Relaxed structures: Au7Al3

In Au7Al3, one Al atom in 12 was replaced by Cd, In or Hg. All runs used one cell of 40 atoms, in which the atoms and the lattice relaxed.

Au7Al3 (P63mc), relaxed in r2SCAN:
{"group": "P6_3mc", "cell": {"a": 8.325, "c": 5.889}, "sites": [["Al", "6c", 0.2059, 0.4119, 0.8161], ["Au", "2b", "1/3", "2/3", 0.5081], ["Au", "6c", 0.0661, 0.5331, 0.1457], ["Au", "6c", 0.1114, 0.2229, 0.1936]]}

Au7Al3 (P63mc), relaxed in PBEsol:
{"group": "P6_3mc", "cell": {"a": 8.313, "c": 5.763}, "sites": [["Al", "6c", 0.2061, 0.4121, 0.3142], ["Au", "2b", "1/3", "2/3", 0.0005], ["Au", "6c", 0.0643, 0.5322, 0.6465], ["Au", "6c", 0.1113, 0.2226, 0.6972]]}

Au7Al3 (P63mc), relaxed in HSE06:
{"group": "P6_3mc", "cell": {"a": 8.354, "c": 5.839}, "sites": [["Al", "6c", 0.2063, 0.4126, 0.3154], ["Au", "2b", "1/3", "2/3", 0.0014], ["Au", "6c", 0.064, 0.532, 0.6436], ["Au", "6c", 0.1116, 0.2232, 0.6987]]}

Au7Al3 (P63mc), relaxed in HSEsol:
{"group": "P6_3mc", "cell": {"a": 8.298, "c": 5.74}, "sites": [["Al", "6c", 0.2065, 0.4131, 0.8144], ["Au", "2b", "1/3", "2/3", 0.4972], ["Au", "6c", 0.0629, 0.5315, 0.1447], ["Au", "6c", 0.1115, 0.223, 0.1999]]}

Cd substituting for Al in Au7Al3 (P63mc), 1 in 12, relaxed in r2SCAN:
40
Lattice="8.2887 0.0891 -0.0213 -4.0671 7.2228 0.0213 -0.029 0.0168 11.8098" pbc="T T T"
Al 5.922 1.455 1
Al 2.621 1.58 1.096
Al 4.164 4.252 1.096
Au -2.524 6.332 1.314
Au 0.168 1.501 1.996
Au -1.619 3.704 1.998
Au 3.005 6.416 1.996
Au 0.205 6.862 1.998
Au 1.669 3.911 2.163
Au 4.272 2.408 2.897
Cd -1.701 5.857 3.889
Al -0.036 3.093 4.079
Al 1.525 5.796 4.079
Au 6.736 0.985 4.517
Au 1.185 0.949 4.972
Au 3.992 5.811 4.972
Au 4.04 0.59 5.094
Au 2.548 3.403 5.064
Au 5.731 3.519 5.094
Au 0.023 4.861 5.914
Al 5.8 1.526 6.912
Al 2.579 1.574 7.067
Al 4.148 4.291 7.067
Au -2.64 6.399 7.575
Au 0.04 1.59 7.809
Au 2.864 6.482 7.809
Au -1.64 3.821 7.999
Au 1.667 3.912 8.04
Au 0.092 6.822 7.999
Au 4.229 2.433 8.826
Al -1.586 5.79 9.871
Al 0.019 3.048 9.982
Al 1.592 5.771 9.982
Au 6.837 0.927 10.487
Au 1.328 0.865 10.69
Au 4.136 5.729 10.69
Au 4.105 0.516 10.919
Au 5.827 3.499 10.919
Au 2.525 3.417 10.967
Au -0.029 4.891 11.779

Cd substituting for Al in Au7Al3 (P63mc), 1 in 12, relaxed in PBEsol:
40
Lattice="8.2137 0.1417 -0.0209 -3.9841 7.1841 0.0209 -0.0285 0.0165 11.6434" pbc="T T T"
Au 0.02 4.872 0.012
Al 5.959 1.444 0.968
Al 2.618 1.597 1.097
Al 4.155 4.26 1.097
Au -2.406 6.273 1.137
Au -1.56 3.653 1.982
Au 0.286 6.85 1.982
Au 0.238 1.452 2.053
Au 1.679 3.914 2.141
Au 3.091 6.394 2.053
Au 4.292 2.406 2.872
Cd -1.746 5.892 3.748
Al -0.014 3.129 4.072
Al 1.513 5.773 4.072
Au 6.622 1.061 4.318
Au 3.958 0.604 5.005
Au 1.119 0.979 4.973
Au 2.553 3.41 4.993
Au 5.686 3.596 5.005
Au 3.941 5.867 4.973
Au -0.101 4.942 5.847
Al 5.813 1.528 6.755
Al 2.59 1.619 7.013
Al 4.123 4.274 7.013
Au -2.506 6.331 7.33
Au 0.095 1.545 7.747
Au 2.939 6.471 7.747
Au -1.602 3.755 7.89
Au 1.616 3.951 7.88
Au 0.176 6.836 7.89
Au 4.28 2.413 8.741
Al -1.56 5.785 9.701
Al 0.048 3.069 9.865
Al 1.596 5.749 9.865
Au 6.728 1 10.224
Au 1.284 0.891 10.527
Au 4.099 5.768 10.527
Au 4.043 0.519 10.78
Au 2.552 3.411 10.791
Au 5.801 3.565 10.78

Cd substituting for Al in Au7Al3 (P63mc), 1 in 12, relaxed in HSE06:
40
Lattice="8.2774 0.1163 -0.0215 -4.038 7.2266 0.0215 -0.0293 0.0169 11.7823" pbc="T T T"
Au 0.031 4.877 0.012
Al 5.99 1.437 0.981
Al 2.634 1.591 1.092
Al 4.178 4.266 1.092
Au -2.432 6.299 1.121
Au -1.586 3.665 2.015
Au 0.272 6.884 2.015
Au 0.243 1.454 2.066
Au 3.101 6.405 2.066
Au 1.701 3.913 2.188
Au 4.288 2.42 2.906
Cd -1.792 5.93 3.785
Al -0.03 3.142 4.102
Al 1.503 5.798 4.102
Au 6.658 1.051 4.355
Au 1.112 0.99 5.043
Au 3.938 5.885 5.043
Au 3.987 0.597 5.083
Au 2.538 3.43 5.083
Au 5.716 3.591 5.083
Au -0.091 4.948 5.91
Al 5.842 1.522 6.836
Al 2.61 1.607 7.092
Al 4.152 4.279 7.092
Au -2.549 6.367 7.431
Au 0.082 1.561 7.824
Au 2.928 6.492 7.824
Au -1.629 3.78 8.002
Au 1.642 3.947 7.996
Au 0.151 6.863 8.002
Au 4.283 2.422 8.851
Al -1.567 5.8 9.819
Al 0.032 3.078 9.973
Al 1.59 5.776 9.973
Au 6.783 0.979 10.364
Au 1.306 0.889 10.614
Au 4.123 5.768 10.614
Au 4.079 0.505 10.929
Au 2.542 3.428 10.939
Au 5.841 3.558 10.929

In substituting for Al in Au7Al3 (P63mc), 1 in 12, relaxed in r2SCAN:
40
Lattice="8.2982 0.0742 -0.0215 -4.0849 7.2236 0.0215 -0.0294 0.017 11.8423" pbc="T T T"
Al 5.907 1.455 1.013
Al 2.611 1.584 1.078
Al 4.147 4.245 1.078
Au -2.567 6.347 1.345
Au 0.143 1.518 1.974
Au -1.634 3.724 2.003
Au 2.97 6.414 1.974
Au 0.172 6.851 2.003
Au 1.671 3.9 2.172
Au 4.256 2.408 2.891
In -1.726 5.862 3.919
Al -0.038 3.071 4.081
Al 1.534 5.795 4.081
Au 6.745 0.971 4.558
Au 1.19 0.946 4.984
Au 3.989 5.794 4.984
Au 4.046 0.588 5.111
Au 2.544 3.397 5.085
Au 5.727 3.5 5.111
Au 0.033 4.846 5.912
Al 5.777 1.53 6.944
Al 2.574 1.559 7.095
Al 4.151 4.289 7.095
Au -2.686 6.416 7.699
Au 0.016 1.607 7.795
Au 2.83 6.481 7.795
Au -1.642 3.843 8.022
Au 0.064 6.799 8.022
Au 1.663 3.905 8.058
Au 4.224 2.427 8.851
Al -1.559 5.765 9.939
Al 0.02 3.022 9.996
Al 1.607 5.769 9.996
Au 6.872 0.897 10.548
Au 1.358 0.846 10.698
Au 4.16 5.698 10.698
Au 4.133 0.506 10.955
Au 2.521 3.41 10.974
Au 5.841 3.466 10.955
Au 0.006 4.862 11.807

In substituting for Al in Au7Al3 (P63mc), 1 in 12, relaxed in PBEsol:
40
Lattice="8.232 0.1446 -0.013 -3.9908 7.2014 0.013 -0.0174 0.0101 11.6056" pbc="T T T"
Au 0.036 4.876 0.024
Al 5.945 1.465 0.97
Al 2.614 1.615 1.076
Al 4.15 4.275 1.076
Au -2.43 6.3 1.132
Au 0.217 1.471 2.007
Au -1.58 3.672 1.982
Au 3.076 6.422 2.007
Au 0.271 6.878 1.982
Au 1.69 3.922 2.133
Au 4.281 2.426 2.865
In -1.766 5.917 3.75
Al 0.008 3.115 4.048
Al 1.547 5.781 4.048
Au 6.645 1.061 4.288
Au 3.982 0.593 4.99
Au 1.124 0.979 4.975
Au 2.568 3.415 4.994
Au 5.718 3.601 4.99
Au 3.956 5.883 4.975
Au -0.062 4.933 5.82
Al 5.824 1.535 6.725
Al 2.609 1.613 7.004
Al 4.148 4.28 7.004
Au -2.523 6.354 7.382
Au 0.09 1.555 7.705
Au 2.939 6.491 7.705
Au -1.594 3.772 7.857
Au 1.64 3.95 7.864
Au 0.177 6.84 7.857
Au 4.317 2.405 8.721
Al -1.52 5.775 9.698
Al 0.062 3.064 9.833
Al 1.619 5.76 9.833
Au 6.768 0.99 10.198
Au 1.313 0.88 10.471
Au 4.136 5.769 10.471
Au 2.564 3.417 10.735
Au 4.076 0.511 10.756
Au 5.837 3.56 10.756

In substituting for Al in Au7Al3 (P63mc), 1 in 12, relaxed in HSE06:
40
Lattice="8.2982 0.1122 -0.0141 -4.0519 7.2425 0.0141 -0.0189 0.0109 11.7423" pbc="T T T"
Au 0.046 4.876 0.021
Al 5.979 1.451 0.986
Al 2.628 1.607 1.071
Al 4.168 4.275 1.071
Au -2.466 6.327 1.131
Au 0.216 1.475 2.016
Au -1.608 3.689 2.019
Au 3.076 6.43 2.016
Au 0.248 6.903 2.019
Au 1.708 3.917 2.176
Au 4.282 2.431 2.896
In -1.795 5.94 3.792
Al -0.004 3.122 4.082
Al 1.541 5.797 4.082
Au 6.691 1.04 4.343
Au 1.134 0.974 5.024
Au 3.97 5.886 5.024
Au 4.016 0.576 5.064
Au 2.56 3.425 5.075
Au 5.756 3.589 5.064
Au -0.044 4.929 5.89
Al 5.83 1.537 6.813
Al 2.618 1.596 7.075
Al 4.172 4.29 7.075
Au -2.594 6.401 7.52
Au 0.058 1.583 7.758
Au 2.904 6.513 7.758
Au -1.632 3.809 7.971
Au 1.664 3.943 7.978
Au 0.132 6.863 7.971
Au 4.3 2.421 8.828
Al -1.531 5.787 9.831
Al 0.043 3.065 9.932
Al 1.614 5.785 9.932
Au 6.829 0.96 10.336
Au 1.339 0.874 10.557
Au 4.159 5.758 10.557
Au 4.119 0.498 10.905
Au 2.546 3.433 10.882
Au 5.875 3.539 10.905

Hg substituting for Al in Au7Al3 (P63mc), 1 in 12, relaxed in r2SCAN:
40
Lattice="8.2894 0.0932 -0.0208 -4.064 7.2255 0.0208 -0.0287 0.0165 11.8216" pbc="T T T"
Al 5.94 1.45 0.993
Al 2.626 1.595 1.096
Al 4.158 4.247 1.096
Au -2.511 6.329 1.254
Au 0.187 1.491 2.007
Au -1.624 3.675 1.984
Au 3.028 6.412 2.007
Au 0.231 6.888 1.984
Au 1.659 3.921 2.174
Au 4.28 2.408 2.911
Hg -1.69 5.855 3.865
Al -0.03 3.091 4.088
Al 1.533 5.799 4.088
Au 6.734 0.991 4.49
Au 1.18 0.958 4.98
Au 3.986 5.818 4.98
Au 4.05 0.594 5.13
Au 2.569 3.396 5.072
Au 5.736 3.515 5.13
Au 0.064 4.842 5.936
Al 5.802 1.529 6.911
Al 2.57 1.579 7.083
Al 4.143 4.304 7.083
Au -2.65 6.409 7.598
Au 0.031 1.597 7.817
Au 2.858 6.493 7.817
Au -1.642 3.832 8.004
Au 0.086 6.825 8.004
Au 1.676 3.911 8.066
Au 4.235 2.434 8.832
Al -1.587 5.796 9.886
Al 0.015 3.057 9.991
Al 1.586 5.777 9.991
Au 6.825 0.939 10.483
Au 1.316 0.876 10.702
Au 4.125 5.741 10.702
Au 4.095 0.519 10.923
Au 5.823 3.513 10.923
Au 2.523 3.422 10.98
Au -0.033 4.898 11.796

Hg substituting for Al in Au7Al3 (P63mc), 1 in 12, relaxed in PBEsol:
40
Lattice="8.2216 0.1385 -0.0189 -3.9909 7.1893 0.0189 -0.026 0.015 11.6467" pbc="T T T"
Au 0.012 4.878 0.013
Al 5.96 1.444 0.959
Al 2.625 1.606 1.101
Al 4.152 4.252 1.101
Au -2.414 6.279 1.122
Au 0.238 1.453 2.035
Au -1.572 3.634 1.967
Au 3.091 6.395 2.035
Au 0.298 6.872 1.967
Au 1.668 3.922 2.142
Au 4.296 2.405 2.89
Hg -1.705 5.87 3.744
Al -0.009 3.114 4.07
Al 1.53 5.778 4.07
Au 6.642 1.05 4.31
Au 3.986 0.604 5.036
Au 1.134 0.972 4.96
Au 2.562 3.406 4.993
Au 5.701 3.574 5.036
Au 3.956 5.86 4.96
Au -0.038 4.907 5.869
Al 5.813 1.529 6.761
Al 2.582 1.616 7.015
Al 4.122 4.284 7.015
Au -2.527 6.344 7.355
Au 0.083 1.554 7.74
Au 2.926 6.479 7.74
Au -1.609 3.77 7.891
Au 1.638 3.94 7.907
Au 0.161 6.836 7.891
Au 4.276 2.416 8.741
Al -1.573 5.793 9.714
Al 0.04 3.074 9.865
Al 1.589 5.756 9.865
Au 6.722 1.004 10.217
Au 1.27 0.9 10.542
Au 4.087 5.778 10.542
Au 4.035 0.52 10.776
Au 2.547 3.415 10.799
Au 5.798 3.574 10.776

Hg substituting for Al in Au7Al3 (P63mc), 1 in 12, relaxed in HSE06:
40
Lattice="8.2899 0.1083 -0.0166 -4.0511 7.2334 0.0166 -0.0227 0.0131 11.781" pbc="T T T"
Au 0.019 4.884 0.013
Al 5.983 1.44 0.975
Al 2.638 1.598 1.096
Al 4.174 4.258 1.096
Au -2.451 6.309 1.113
Au 0.235 1.461 2.035
Au -1.605 3.651 2.003
Au 3.091 6.408 2.035
Au 0.275 6.906 2.003
Au 1.688 3.92 2.186
Au 4.285 2.421 2.925
Hg -1.747 5.903 3.788
Al -0.022 3.123 4.098
Al 1.523 5.799 4.098
Au 6.684 1.035 4.343
Au 1.132 0.979 5.02
Au 3.957 5.872 5.02
Au 4.021 0.589 5.114
Au 2.555 3.419 5.083
Au 5.739 3.565 5.114
Au -0.014 4.902 5.934
Al 5.844 1.52 6.842
Al 2.604 1.596 7.091
Al 4.158 4.288 7.091
Au -2.578 6.383 7.467
Au 0.069 1.571 7.807
Au 2.912 6.497 7.807
Au -1.634 3.797 7.999
Au 1.671 3.93 8.022
Au 0.134 6.859 7.999
Au 4.283 2.421 8.846
Al -1.577 5.805 9.833
Al 0.026 3.078 9.968
Al 1.586 5.78 9.968
Au 6.787 0.976 10.358
Au 1.297 0.893 10.626
Au 4.114 5.772 10.626
Au 4.078 0.502 10.922
Au 2.54 3.428 10.942
Au 5.843 3.559 10.922

Hg substituting for Al in Au7Al3 (P63mc), 1 in 12, relaxed in HSEsol:
40
Lattice="8.2067 0.1237 -0.0164 -3.9962 7.169 0.0164 -0.0224 0.013 11.6334" pbc="T T T"
Au 0.025 4.848 0.034
Al 5.943 1.43 0.951
Al 2.619 1.591 1.089
Al 4.142 4.229 1.089
Au -2.405 6.25 1.077
Au 0.246 1.441 2.033
Au -1.576 3.613 1.983
Au 3.086 6.359 2.033
Au 0.293 6.851 1.983
Au 1.681 3.891 2.156
Au 4.258 2.404 2.899
Hg -1.736 5.864 3.722
Al -0.016 3.11 4.063
Al 1.509 5.751 4.063
Au 6.605 1.049 4.257
Au 3.966 0.589 5.038
Au 1.109 0.975 4.972
Au 2.535 3.398 5.013
Au 5.683 3.564 5.038
Au 3.921 5.845 4.972
Au -0.057 4.895 5.867
Al 5.813 1.506 6.736
Al 2.593 1.601 7.015
Al 4.12 4.247 7.015
Au -2.509 6.31 7.316
Au 0.095 1.539 7.731
Au 2.925 6.441 7.731
Au -1.608 3.741 7.893
Au 1.639 3.916 7.901
Au 0.166 6.815 7.893
Au 4.273 2.395 8.753
Al -1.561 5.763 9.693
Al 0.033 3.066 9.853
Al 1.572 5.731 9.853
Au 6.698 0.995 10.188
Au 1.267 0.894 10.503
Au 4.07 5.748 10.503
Au 4.022 0.496 10.785
Au 2.53 3.401 10.789
Au 5.792 3.562 10.785
